Relaxed structures from a DFT study of interstitial Mn in ZrO2 (Pca21)

They can include metastable forms and reference structures, such as a clean host or a free molecule. Learned potentials proposed many of the starting structures, and made any amorphous part.

A periodic cell (MnO128Zr64, atomic moments summing to 1 μB), relaxed in r2SCAN:
193
Lattice="0 10.1442 10.1948 0 10.1442 -10.1948 -10.5722 10.1442 0" pbc="T T T"
O -1.263 10.355 -8.92
O -3.862 15.046 -8.928
O -6.5 15.417 -8.929
O -9.294 19.88 -8.816
O -1.955 13.056 -8.349
O -7.215 18.097 -8.344
Zr -2.802 11.327 -7.658
Zr -5.442 14.044 -7.666
Zr -0.223 8.93 -7.631
Zr -8.1 16.401 -7.648
O -1.442 10.321 -6.358
O -4.064 15.034 -6.376
O -6.704 15.409 -6.379
O -9.383 20.086 -6.315
O -0.729 7.935 -5.783
O -3.349 12.335 -5.819
O -5.988 13.031 -5.845
O -0.718 13.035 -5.824
O -8.625 17.395 -5.797
O -3.345 17.412 -5.83
O -5.983 18.102 -5.814
O -8.662 22.502 -5.817
Zr -2.494 8.952 -5.092
Zr -5.117 11.34 -5.111
Zr -7.757 14.041 -5.118
Zr -2.48 14.036 -5.107
Zr -10.403 16.386 -5.101
Zr -5.118 16.4 -5.106
Zr -7.769 19.108 -5.089
Zr -10.412 21.49 -5.09
O -1.199 5.256 -3.806
O -3.864 9.967 -3.83
O -6.503 10.332 -3.815
O -1.214 10.333 -3.821
O -9.133 15.029 -3.815
O -3.855 15.037 -3.824
O -6.5 15.411 -3.834
O -1.217 15.413 -3.821
O -9.137 20.116 -3.802
O -3.854 20.111 -3.818
O -6.492 20.489 -3.817
O -9.142 25.187 -3.816
O -4.557 12.343 -3.284
O -7.184 13.025 -3.315
O -1.909 13.031 -3.292
O -9.858 17.426 -3.285
O -4.574 17.416 -3.276
O -7.209 18.125 -3.265
O -1.93 18.11 -3.275
O -9.856 22.489 -3.263
O -7.209 23.18 -3.289
O -1.937 7.97 -3.248
Zr -8.116 11.344 -2.66
Zr -0.145 8.983 -2.557
Zr -2.773 11.329 -2.588
Zr -5.431 14.036 -2.564
Zr -0.149 14.05 -2.551
Zr -8.098 16.438 -2.584
Zr -2.799 16.41 -2.561
Zr -5.431 19.123 -2.552
Zr -8.078 21.485 -2.551
Zr -0.148 3.874 -2.525
Zr -2.793 6.261 -2.546
Zr -5.443 8.95 -2.545
O -1.422 5.266 -1.265
O -4.007 9.928 -1.293
O -1.397 10.357 -1.274
O -4.051 15.044 -1.277
O -9.361 15.107 -1.283
O -1.409 15.431 -1.277
O -6.667 15.492 -1.308
O -9.341 20.113 -1.269
O -4.057 20.122 -1.276
O -6.7 20.496 -1.273
O -9.343 25.189 -1.269
O -6.729 10.455 -1.239
O -8.686 12.525 -0.901
O -3.288 12.379 -0.787
O -0.701 2.88 -0.705
O -3.343 7.264 -0.717
O -6.002 7.996 -0.729
O -0.691 7.974 -0.731
O -5.988 13.066 -0.723
O -0.678 13.059 -0.719
O -8.62 17.422 -0.718
O -3.343 17.425 -0.735
O -5.971 18.142 -0.706
O -0.708 18.117 -0.716
O -8.623 22.488 -0.725
O -3.353 22.491 -0.733
O -5.988 23.187 -0.737
O -8.665 27.578 -0.73
Zr -2.47 3.884 -0.001
Zr -5.125 6.278 -0.012
Zr -7.794 9.005 0.048
Zr -2.447 8.96 -0.014
Zr -4.912 11.331 0.01
Zr -2.452 14.072 -0.015
Zr -7.764 14.245 -0.046
Zr -10.422 16.43 0.004
Zr -5.088 16.445 -0.019
Zr -7.759 19.123 -0.009
Zr -2.471 19.143 -0.012
Zr -10.398 21.49 -0.006
Zr -5.123 21.487 -0.009
Zr -7.759 24.193 -0.012
Zr -10.399 26.568 0.007
Zr -10.316 11.322 0.057
Mn -7.342 11.705 0.174
O -1.212 5.269 1.28
O -3.797 9.957 1.301
O -6.47 10.341 1.278
O -1.192 10.337 1.278
O -3.866 15.031 1.27
O -9.151 15.054 1.288
O -6.506 15.438 1.27
O -1.229 15.405 1.274
O -9.133 20.115 1.271
O -3.876 20.103 1.272
O -6.5 20.493 1.278
O -9.141 25.157 1.272
O -7.264 12.968 1.684
O -4.573 7.276 1.823
O -1.913 7.947 1.808
O -4.532 12.355 1.829
O -1.921 13.026 1.801
O -9.855 17.422 1.823
O -4.579 17.405 1.828
O -7.223 18.12 1.833
O -1.955 18.091 1.813
O -9.856 22.48 1.834
O -4.572 22.486 1.813
O -7.212 23.181 1.813
O -9.909 12.304 1.872
O -9.909 27.465 1.893
Zr -2.8 6.259 2.535
Zr -0.151 8.969 2.539
Zr -5.452 14.037 2.528
Zr -0.157 14.04 2.532
Zr -2.81 16.394 2.545
Zr -5.441 19.117 2.533
Zr -8.078 21.484 2.539
Zr -0.171 3.895 2.555
Zr -5.438 8.957 2.566
Zr -8.176 11.234 2.569
Zr -2.763 11.344 2.571
Zr -8.095 16.435 2.562
O -1.426 5.265 3.825
O -4.066 9.968 3.833
O -6.714 10.315 3.836
O -1.418 10.322 3.827
O -9.362 15.042 3.831
O -4.083 15.015 3.811
O -6.719 15.388 3.808
O -1.429 15.399 3.829
O -9.343 20.101 3.81
O -4.073 20.103 3.822
O -6.703 20.478 3.826
O -9.35 25.157 3.829
O -6.014 13.01 4.309
O -0.721 13.016 4.343
O -0.705 7.959 4.367
O -3.343 12.336 4.387
O -8.636 17.409 4.377
O -3.356 17.397 4.372
O -5.998 18.089 4.36
O -8.624 22.469 4.376
Zr -2.477 8.957 5.101
Zr -5.128 11.336 5.09
Zr -7.776 14.035 5.094
Zr -2.472 14.034 5.102
Zr -10.418 16.41 5.1
Zr -5.127 16.398 5.082
Zr -7.755 19.104 5.078
Zr -10.414 21.47 5.059
O -9.154 20.097 6.342
O -1.21 10.342 6.367
O -3.85 15.052 6.366
O -6.495 15.413 6.365
O -4.567 12.357 6.903
O -1.921 13.04 6.929
O -9.866 17.419 6.919
O -4.575 17.431 6.915
O -7.216 18.112 6.916
O -9.862 22.491 6.858
Zr -2.789 11.334 7.642
Zr -5.439 14.047 7.639
Zr -0.158 8.978 7.651
Zr -8.1 16.426 7.654
O -1.417 10.333 8.91
O -4.068 15.046 8.915
O -6.704 15.428 8.916
O -9.335 20.141 8.897

A periodic cell (MnO128Zr64, charge +2, atomic moments summing to 1 μB), relaxed in r2SCAN:
193
Lattice="0 10.1442 10.1948 0 10.1442 -10.1948 -10.5722 10.1442 0" pbc="T T T"
O -1.106 10.275 -8.884
O -3.844 15.037 -8.92
O -6.481 15.423 -8.918
O -1.924 13.01 -8.399
O -7.171 18.106 -8.378
Zr -5.43 14.038 -7.654
Zr -8.061 16.404 -7.65
Zr -0.21 8.89 -7.555
Zr -2.791 11.346 -7.623
O -4.057 15.038 -6.368
O -6.703 15.412 -6.37
O -9.376 20.133 -6.416
O -1.457 10.316 -6.333
O -8.663 17.435 -5.865
O -0.736 7.927 -5.812
O -3.36 12.339 -5.817
O -5.985 13.035 -5.825
O -0.734 13.026 -5.828
O -3.35 17.424 -5.838
O -5.988 18.079 -5.833
O -8.69 22.521 -5.716
Zr -2.516 8.951 -5.076
Zr -5.126 11.338 -5.097
Zr -7.75 14.031 -5.108
Zr -2.48 14.043 -5.101
Zr -10.395 16.371 -5.093
Zr -5.111 16.397 -5.099
Zr -7.755 19.085 -5.092
Zr -10.454 21.485 -5.078
O -1.201 5.262 -3.813
O -3.867 9.964 -3.816
O -6.506 10.335 -3.792
O -1.223 10.323 -3.812
O -9.135 15.035 -3.826
O -3.865 15.019 -3.81
O -6.491 15.395 -3.824
O -1.22 15.405 -3.817
O -9.143 20.104 -3.847
O -3.85 20.107 -3.811
O -6.489 20.481 -3.817
O -9.145 25.17 -3.819
O -1.92 7.959 -3.261
O -4.563 12.333 -3.26
O -7.198 13.023 -3.284
O -1.911 13.019 -3.295
O -9.837 17.421 -3.298
O -4.565 17.408 -3.273
O -7.197 18.105 -3.29
O -1.93 18.099 -3.273
O -7.194 23.178 -3.293
O -9.876 22.457 -3.236
Zr -0.152 3.893 -2.554
Zr -5.43 8.946 -2.555
Zr -0.133 8.975 -2.56
Zr -8.118 11.319 -2.642
Zr -2.767 11.325 -2.576
Zr -5.434 14.024 -2.564
Zr -8.082 16.429 -2.576
Zr -2.8 16.402 -2.559
Zr -8.072 21.477 -2.565
Zr -2.782 6.26 -2.547
Zr -0.149 14.029 -2.547
Zr -5.419 19.122 -2.547
O -1.404 5.267 -1.272
O -4.01 9.927 -1.276
O -1.387 10.349 -1.268
O -4.067 15.013 -1.259
O -9.343 15.071 -1.284
O -6.66 15.436 -1.3
O -1.41 15.419 -1.272
O -9.32 20.101 -1.284
O -4.049 20.107 -1.262
O -6.687 20.49 -1.274
O -9.337 25.177 -1.276
O -6.787 10.386 -1.205
O -3.276 12.385 -0.783
O -8.66 12.454 -0.794
O -8.643 27.545 -0.785
O -0.682 2.896 -0.731
O -3.322 7.259 -0.724
O -5.969 7.961 -0.744
O -0.665 7.967 -0.738
O -6.086 12.925 -0.658
O -0.67 13.057 -0.709
O -8.6 17.403 -0.725
O -3.329 17.408 -0.726
O -5.968 18.114 -0.725
O -0.705 18.101 -0.737
O -8.602 22.486 -0.734
O -3.341 22.497 -0.74
O -5.972 23.188 -0.721
Zr -2.469 3.897 -0.007
Zr -5.091 6.249 -0.008
Zr -7.737 8.84 0.013
Zr -2.418 8.946 -0.003
Zr -4.865 11.32 0.031
Zr -10.432 11.35 0.026
Zr -2.438 14.069 0
Zr -7.773 14.237 -0.043
Zr -10.406 16.424 0.006
Zr -5.083 16.432 -0.008
Zr -7.741 19.118 -0.008
Zr -2.456 19.106 0.005
Zr -10.371 21.485 -0.011
Zr -5.1 21.485 0
Zr -7.75 24.186 -0.005
Zr -10.401 26.549 -0.027
Mn -7.351 11.586 0.25
O -8.773 10.308 1.114
O -1.203 5.26 1.276
O -3.711 9.979 1.31
O -6.279 10.329 1.269
O -1.142 10.34 1.291
O -3.836 15.045 1.282
O -9.128 15.062 1.285
O -6.491 15.405 1.268
O -1.183 15.434 1.287
O -9.101 20.12 1.271
O -3.803 20.124 1.289
O -6.465 20.482 1.282
O -9.128 25.223 1.277
O -7.245 12.954 1.671
O -9.769 27.691 1.718
O -4.538 7.283 1.799
O -1.882 7.939 1.809
O -4.483 12.382 1.816
O -1.892 13.044 1.811
O -9.832 17.422 1.819
O -4.558 17.414 1.822
O -7.197 18.109 1.828
O -1.928 18.08 1.837
O -9.823 22.501 1.818
O -4.562 22.484 1.832
O -7.202 23.191 1.824
O -9.885 12.361 1.882
Zr -2.782 6.263 2.541
Zr -0.125 8.968 2.545
Zr -5.414 14.045 2.525
Zr -0.135 14.036 2.539
Zr -5.423 19.116 2.545
Zr -8.061 21.483 2.542
Zr -0.16 3.901 2.556
Zr -5.38 8.951 2.571
Zr -2.722 11.356 2.586
Zr -8.078 16.437 2.566
Zr -2.793 16.39 2.555
Zr -8.079 11.402 2.764
O -1.423 5.268 3.832
O -4.05 9.978 3.841
O -1.399 10.325 3.846
O -9.341 15.035 3.833
O -4.07 15.008 3.821
O -6.685 15.395 3.811
O -1.413 15.4 3.836
O -9.329 20.107 3.817
O -4.075 20.103 3.841
O -6.695 20.482 3.838
O -9.335 25.184 3.82
O -6.699 10.291 3.85
O -6.069 12.95 4.241
O -0.696 7.957 4.374
O -3.349 12.349 4.391
O -0.71 13.016 4.351
O -8.626 17.405 4.381
O -3.352 17.393 4.372
O -5.988 18.095 4.365
O -8.627 22.477 4.381
Zr -2.465 8.954 5.109
Zr -5.108 11.332 5.102
Zr -2.467 14.036 5.107
Zr -7.748 14.08 5.112
Zr -10.417 16.406 5.1
Zr -5.113 16.403 5.084
Zr -7.748 19.102 5.084
Zr -10.406 21.468 5.077
O -9.148 20.091 6.348
O -1.206 10.341 6.392
O -3.848 15.049 6.373
O -6.489 15.406 6.364
O -4.562 12.352 6.901
O -1.915 13.037 6.926
O -9.855 17.41 6.915
O -4.558 17.433 6.905
O -7.201 18.104 6.92
O -9.85 22.488 6.896
Zr -2.789 11.332 7.646
Zr -8.082 16.396 7.62
Zr -0.151 8.966 7.652
Zr -5.43 14.037 7.654
O -4.048 15.038 8.92
O -6.696 15.417 8.917
O -9.387 20.151 8.907
O -1.432 10.352 8.956

A periodic cell (MnO128Zr64, charge +4, atomic moments summing to 2.9 μB), relaxed in r2SCAN:
193
Lattice="0 10.1442 10.1948 0 10.1442 -10.1948 -10.5722 10.1442 0" pbc="T T T"
O -1.067 10.237 -8.857
O -3.858 15.038 -8.915
O -6.49 15.436 -8.904
O -1.924 12.98 -8.417
O -7.16 18.142 -8.36
Zr -2.803 11.339 -7.603
Zr -5.443 14.03 -7.644
Zr -8.06 16.397 -7.638
Zr -0.223 8.848 -7.504
O -9.385 20.181 -6.453
O -4.071 15.033 -6.361
O -6.723 15.406 -6.359
O -6.723 20.383 -6.362
O -1.481 10.286 -6.312
O -8.721 17.458 -5.909
O -6.005 18.059 -5.856
O -0.766 7.897 -5.787
O -3.383 12.325 -5.807
O -5.999 13.029 -5.806
O -0.77 13.005 -5.836
O -3.37 17.423 -5.846
O -8.759 22.54 -5.61
Zr -2.548 8.926 -5.06
Zr -5.142 11.324 -5.088
Zr -7.76 14.017 -5.095
Zr -2.496 14.035 -5.096
Zr -10.409 16.346 -5.072
Zr -5.126 16.393 -5.098
Zr -7.775 19.059 -5.09
Zr -10.512 21.472 -5.057
O -9.169 20.085 -3.861
O -1.218 5.251 -3.804
O -3.892 9.946 -3.807
O -6.526 10.324 -3.763
O -1.248 10.293 -3.801
O -9.148 15.023 -3.812
O -3.884 15.003 -3.801
O -6.501 15.384 -3.821
O -1.242 15.39 -3.807
O -3.876 20.102 -3.813
O -6.514 20.467 -3.828
O -9.168 25.153 -3.807
O -1.911 12.992 -3.315
O -9.835 17.408 -3.297
O -4.572 17.401 -3.278
O -7.202 18.081 -3.313
O -1.944 18.089 -3.273
O -7.193 23.16 -3.31
O -1.932 7.944 -3.247
O -4.57 12.312 -3.243
O -7.206 13.013 -3.245
O -9.909 22.422 -3.196
Zr -8.151 11.3 -2.665
Zr -0.138 8.96 -2.555
Zr -2.757 11.302 -2.601
Zr -5.418 14.028 -2.593
Zr -8.086 16.422 -2.572
Zr -2.813 16.398 -2.554
Zr -8.09 21.463 -2.566
Zr -0.179 3.885 -2.548
Zr -2.794 6.248 -2.535
Zr -5.444 8.917 -2.548
Zr -0.162 14.009 -2.532
Zr -5.433 19.115 -2.545
O -1.418 5.253 -1.262
O -3.998 9.911 -1.272
O -1.392 10.34 -1.258
O -9.356 15.049 -1.273
O -6.655 15.39 -1.298
O -1.416 15.42 -1.266
O -9.324 20.079 -1.281
O -4.067 20.096 -1.255
O -6.699 20.476 -1.275
O -9.346 25.164 -1.266
O -6.878 10.389 -1.163
O -4.079 14.993 -1.247
O -3.237 12.411 -0.818
O -3.36 22.502 -0.752
O -8.67 27.525 -0.821
O -0.668 2.889 -0.718
O -3.347 7.261 -0.726
O -0.667 7.948 -0.74
O -6.017 7.981 -0.722
O -8.614 12.429 -0.742
O -0.67 13.059 -0.692
O -8.602 17.371 -0.718
O -3.345 17.398 -0.723
O -5.987 18.088 -0.741
O -0.729 18.083 -0.745
O -8.604 22.476 -0.735
O -5.987 23.181 -0.712
O -6.085 12.811 -0.576
Zr -2.484 3.886 0.003
Zr -5.101 6.242 -0.003
Zr -2.394 8.913 0.005
Zr -4.677 11.325 0.043
Zr -2.418 14.095 0.018
Zr -7.812 14.291 -0.036
Zr -10.423 16.415 0.022
Zr -5.083 16.433 -0.001
Zr -7.75 19.107 -0.006
Zr -2.462 19.093 0.017
Zr -10.373 21.476 -0.007
Zr -5.109 21.477 0.01
Zr -7.767 24.177 0.006
Zr -10.414 26.542 -0.032
Zr -7.798 8.753 0.054
Zr -10.465 11.353 0.07
Mn -7.32 11.567 0.223
O -8.621 10.475 1.061
O -6.211 10.433 1.227
O -1.215 5.246 1.285
O -3.67 9.996 1.327
O -1.128 10.332 1.309
O -9.133 15.066 1.302
O -3.829 15.052 1.291
O -6.497 15.356 1.275
O -1.176 15.438 1.302
O -9.095 20.115 1.278
O -3.796 20.122 1.301
O -6.469 20.468 1.289
O -9.137 25.252 1.292
O -7.297 12.88 1.574
O -9.702 27.798 1.624
O -4.537 7.299 1.787
O -1.875 7.918 1.799
O -4.426 12.413 1.806
O -1.877 13.039 1.805
O -9.832 17.418 1.819
O -4.563 17.409 1.824
O -7.195 18.086 1.823
O -1.92 18.053 1.843
O -9.813 22.504 1.815
O -4.569 22.482 1.838
O -7.211 23.192 1.836
O -9.885 12.358 1.944
Zr -2.792 6.255 2.549
Zr -5.395 14.045 2.529
Zr -0.135 14.024 2.549
Zr -0.185 3.894 2.572
Zr -5.372 8.949 2.576
Zr -0.126 8.958 2.557
Zr -2.688 11.376 2.635
Zr -8.086 16.444 2.591
Zr -2.8 16.386 2.57
Zr -5.432 19.109 2.553
Zr -8.067 21.477 2.551
Zr -8.059 11.519 2.949
O -1.439 5.257 3.841
O -4.067 9.985 3.848
O -9.35 15.019 3.845
O -4.093 14.982 3.833
O -6.68 15.374 3.824
O -9.34 20.1 3.827
O -9.341 25.182 3.832
O -1.41 10.306 3.871
O -1.425 15.383 3.851
O -4.092 20.088 3.853
O -6.708 20.473 3.855
O -6.241 12.827 4.082
O -0.75 12.977 4.335
O -0.711 7.94 4.374
O -3.41 12.368 4.388
O -8.641 17.392 4.388
O -3.374 17.373 4.378
O -6.009 18.08 4.366
O -8.646 22.466 4.405
Zr -2.478 8.935 5.124
Zr -5.13 11.313 5.107
Zr -2.482 14.03 5.127
Zr -7.761 14.111 5.146
Zr -10.442 16.397 5.113
Zr -5.127 16.398 5.092
Zr -7.761 19.089 5.091
Zr -10.423 21.451 5.09
O -1.224 10.335 6.413
O -3.863 15.045 6.382
O -6.503 15.392 6.373
O -9.171 20.068 6.358
O -4.579 12.352 6.876
O -1.925 13.023 6.93
O -9.869 17.4 6.916
O -4.574 17.427 6.911
O -7.207 18.089 6.924
O -9.862 22.48 6.918
Zr -8.1 16.377 7.616
Zr -0.17 8.956 7.669
Zr -2.808 11.315 7.656
Zr -5.437 14.022 7.676
O -4.061 15.035 8.931
O -6.708 15.414 8.928
O -9.436 20.153 8.943
O -1.461 10.349 8.982

A periodic cell (MnO64Zr32, charge +5, atomic moments summing to 2 μB), relaxed in r2SCAN:
97
Lattice="10.5722 0 0 5.2861 -10.1442 0 5.2861 0 -10.1948" pbc="T T T"
Zr 11.173 -8.977 -10.176
Zr 13.284 -1.402 -10.19
Zr 8.17 -1.286 -10.188
Mn 19.081 -8.723 -9.955
O 17.783 -9.814 -9.137
O 20.219 -9.752 -8.88
O 12.015 -5.171 -8.911
O 17.236 -5.224 -8.902
O 9.344 -4.965 -8.927
O 14.614 -4.835 -8.912
O 6.942 -0.136 -8.884
O 14.883 -10.079 -8.839
O 8.383 -7.412 -8.616
O 11.438 -2.649 -8.62
O 14.07 -7.363 -8.478
O 11.508 -7.824 -8.437
O 6.032 -2.834 -8.435
O 8.704 -2.308 -8.396
O 13.958 -2.129 -8.404
O 16.487 -7.893 -8.329
Zr 10.452 -6.265 -7.676
Zr 13.054 -3.845 -7.658
Zr 15.624 -6.142 -7.609
Zr 7.737 -3.895 -7.608
Zr 5.164 -1.202 -7.643
Zr 13.147 -8.948 -7.519
Zr 10.375 -1.337 -7.496
Zr 18.402 -8.857 -7.222
O 11.745 -0.125 -6.457
O 11.741 -5.301 -6.388
O 9.145 -4.961 -6.383
O 14.356 -4.911 -6.358
O 6.459 -0.182 -6.363
O 9.12 -10.103 -6.318
O 14.37 -10.056 -6.261
O 6.465 -5.283 -6.347
O 9.568 -7.521 -6.179
O 12.343 -2.845 -5.956
O 15.015 -7.356 -5.91
O 7.151 -2.915 -5.853
O 4.501 -2.296 -5.923
O 12.376 -7.943 -5.822
O 9.755 -2.295 -5.799
O 17.621 -7.925 -5.64
Zr 10.67 -8.999 -5.113
Zr 13.338 -6.293 -5.079
Zr 8.06 -6.228 -5.075
Zr 10.694 -3.966 -5.091
Zr 5.381 -3.907 -5.08
Zr 13.331 -1.288 -5.09
Zr 15.892 -8.997 -5.037
Zr 8.007 -1.277 -5.036
O 11.937 -0.244 -3.876
O 9.312 -10.011 -3.82
O 6.645 -5.344 -3.807
O 11.955 -5.278 -3.83
O 14.609 -4.958 -3.824
O 9.301 -4.93 -3.834
O 6.632 -0.224 -3.842
O 14.571 -10.016 -3.723
O 8.687 -7.333 -3.388
O 3.353 -2.267 -3.356
O 11.268 -7.966 -3.322
O 13.922 -7.328 -3.287
O 5.998 -2.898 -3.339
O 11.278 -2.896 -3.313
O 5.937 -8.052 -3.189
O 8.626 -2.242 -3.25
Zr 12.975 -9.017 -2.656
Zr 7.785 -9.023 -2.643
Zr 5.117 -6.32 -2.574
Zr 10.382 -6.286 -2.557
Zr 7.723 -3.95 -2.6
Zr 13.041 -3.91 -2.588
Zr 10.414 -1.252 -2.556
Zr 5.105 -1.22 -2.562
O 6.469 -5.346 -1.253
O 11.767 -5.247 -1.292
O 3.883 -4.927 -1.306
O 9.132 -4.885 -1.283
O 1.276 -0.268 -1.291
O 6.432 -0.204 -1.274
O 9.122 -9.976 -1.246
O 14.276 -9.895 -1.122
O 7.324 -7.896 -0.857
O 12.496 -7.889 -0.767
O 9.898 -7.25 -0.753
O 7.164 -2.965 -0.843
O 1.927 -2.925 -0.751
O 4.55 -2.271 -0.813
O 9.813 -2.156 -0.727
O 4.455 -7.463 -0.535
Zr 10.644 -8.984 -0.023
Zr 8.114 -6.208 -0.007
Zr 13.282 -6.019 -0.048
Zr 5.444 -3.925 -0.034
Zr 10.713 -3.855 -0.023

A periodic cell (MnO128Zr64, charge +5, atomic moments summing to 2 μB), relaxed in r2SCAN:
193
Lattice="0 10.1442 10.1948 0 10.1442 -10.1948 -10.5722 10.1442 0" pbc="T T T"
O -1.037 10.256 -8.866
O -3.839 15.041 -8.915
O -6.472 15.452 -8.902
O -1.821 12.963 -8.423
O -7.149 18.173 -8.352
Zr -2.784 11.326 -7.589
Zr -5.426 14.045 -7.642
Zr -8.04 16.408 -7.635
Zr -0.195 8.858 -7.513
O -9.364 20.194 -6.455
O -4.051 15.041 -6.359
O -6.706 15.407 -6.361
O -1.454 10.294 -6.316
O -6.684 20.352 -6.292
O -0.75 13.022 -5.869
O -8.714 17.471 -5.919
O -5.995 18.043 -5.856
O -0.75 7.903 -5.802
O -3.361 12.332 -5.807
O -5.978 13.035 -5.805
O -3.36 17.439 -5.849
O -8.745 22.552 -5.663
Zr -2.524 8.936 -5.059
Zr -5.126 11.333 -5.08
Zr -7.745 14.024 -5.097
Zr -2.48 14.04 -5.091
Zr -10.396 16.355 -5.075
Zr -5.106 16.395 -5.091
Zr -10.492 21.498 -5.056
Zr -7.76 19.028 -5.041
O -9.15 20.102 -3.861
O -1.206 5.265 -3.806
O -3.872 9.953 -3.805
O -1.229 10.307 -3.805
O -9.136 15.028 -3.815
O -3.866 15.005 -3.797
O -6.489 15.391 -3.82
O -1.221 15.391 -3.809
O -3.853 20.109 -3.809
O -6.487 20.463 -3.797
O -9.144 25.158 -3.81
O -6.507 10.331 -3.746
O -1.912 7.954 -3.251
O -1.891 12.994 -3.325
O -9.812 17.429 -3.306
O -4.555 17.404 -3.274
O -7.179 18.078 -3.289
O -1.923 18.083 -3.29
O -7.16 23.152 -3.338
O -4.563 12.321 -3.228
O -7.192 13.021 -3.239
O -9.877 22.445 -3.219
Zr -8.131 11.306 -2.666
Zr -0.168 3.892 -2.565
Zr -0.126 8.978 -2.558
Zr -2.748 11.312 -2.595
Zr -5.405 14.044 -2.589
Zr -8.079 16.418 -2.571
Zr -2.796 16.403 -2.552
Zr -8.065 21.469 -2.56
Zr -2.778 6.258 -2.542
Zr -5.426 8.915 -2.545
Zr -0.144 14.018 -2.531
Zr -5.405 19.117 -2.526
O -1.404 5.265 -1.264
O -3.995 9.921 -1.272
O -1.384 10.352 -1.263
O -9.355 15.065 -1.279
O -6.648 15.402 -1.296
O -1.408 15.418 -1.264
O -9.309 20.091 -1.284
O -6.682 20.484 -1.258
O -9.332 25.167 -1.266
O -4.071 14.998 -1.241
O -4.046 20.108 -1.247
O -6.848 10.419 -1.112
O -0.683 2.888 -0.756
O -8.643 12.434 -0.758
O -3.256 12.407 -0.801
O -0.717 18.084 -0.761
O -3.341 22.513 -0.754
O -8.654 27.525 -0.827
O -3.338 7.274 -0.727
O -6.014 8 -0.706
O -0.662 7.97 -0.74
O -0.67 13.055 -0.702
O -8.594 17.379 -0.712
O -3.337 17.404 -0.727
O -5.973 18.097 -0.725
O -8.592 22.492 -0.744
O -5.972 23.186 -0.72
O -6.124 12.847 -0.512
Zr -2.471 3.904 -0.019
Zr -5.088 6.252 -0.01
Zr -2.393 8.935 0.001
Zr -10.49 11.321 -0.029
Zr -4.72 11.327 0.037
Zr -2.413 14.091 0.024
Zr -7.825 14.31 -0.044
Zr -10.413 16.448 0.011
Zr -5.076 16.433 0.007
Zr -7.734 19.118 0
Zr -2.451 19.083 0.016
Zr -10.358 21.486 -0.009
Zr -5.088 21.49 0.012
Zr -7.749 24.183 0.011
Zr -10.401 26.542 -0.036
Zr -7.812 8.752 0.06
Mn -7.372 11.59 0.248
O -8.666 10.491 1.066
O -1.228 5.288 1.282
O -3.705 9.999 1.319
O -1.133 10.352 1.3
O -6.257 10.535 1.335
O -9.151 15.082 1.306
O -3.812 15.071 1.292
O -6.498 15.348 1.28
O -1.157 15.441 1.302
O -9.087 20.124 1.278
O -3.773 20.128 1.306
O -6.445 20.483 1.3
O -9.115 25.266 1.294
O -7.487 12.894 1.587
O -9.67 27.824 1.596
O -4.533 7.303 1.787
O -1.876 7.95 1.808
O -4.424 12.438 1.787
O -1.864 13.048 1.815
O -9.829 17.427 1.83
O -4.547 17.421 1.824
O -7.184 18.099 1.828
O -1.894 18.064 1.833
O -9.791 22.519 1.807
O -4.497 22.514 1.828
O -7.175 23.191 1.83
O -9.954 12.406 1.864
Zr -2.801 6.288 2.545
Zr -0.117 14.032 2.55
Zr -5.371 14.064 2.54
Zr -0.189 4.035 2.596
Zr -5.361 8.948 2.589
Zr -0.117 8.982 2.552
Zr -2.697 11.382 2.619
Zr -2.779 16.399 2.569
Zr -8.07 16.463 2.596
Zr -5.415 19.116 2.559
Zr -8.052 21.484 2.553
Zr -7.973 11.431 2.981
O -1.429 5.287 3.841
O -4.081 14.998 3.83
O -6.669 15.371 3.829
O -1.41 15.394 3.848
O -9.324 20.112 3.823
O -9.324 25.197 3.829
O -4.05 9.992 3.851
O -1.398 10.329 3.861
O -9.34 15.053 3.854
O -4.07 20.101 3.853
O -6.689 20.485 3.864
O -6.228 12.799 4.044
O -0.721 13.002 4.347
O -0.694 7.963 4.376
O -3.402 12.379 4.38
O -8.619 17.405 4.394
O -3.358 17.384 4.378
O -5.992 18.087 4.366
O -8.629 22.477 4.397
Zr -2.461 8.951 5.116
Zr -5.106 11.317 5.126
Zr -2.465 14.036 5.117
Zr -7.75 14.105 5.14
Zr -10.424 16.43 5.132
Zr -5.114 16.408 5.095
Zr -7.743 19.101 5.094
Zr -10.408 21.462 5.085
O -1.21 10.341 6.405
O -3.847 15.051 6.378
O -6.485 15.393 6.373
O -9.154 20.077 6.35
O -4.552 12.361 6.878
O -1.909 13.029 6.915
O -9.846 17.402 6.916
O -4.558 17.429 6.915
O -7.191 18.093 6.928
O -9.844 22.481 6.919
Zr -0.162 8.947 7.644
Zr -2.795 11.33 7.648
Zr -8.074 16.375 7.613
Zr -5.419 14.03 7.673
O -4.04 15.042 8.928
O -6.689 15.419 8.928
O -9.407 20.134 8.921
O -1.444 10.342 8.965
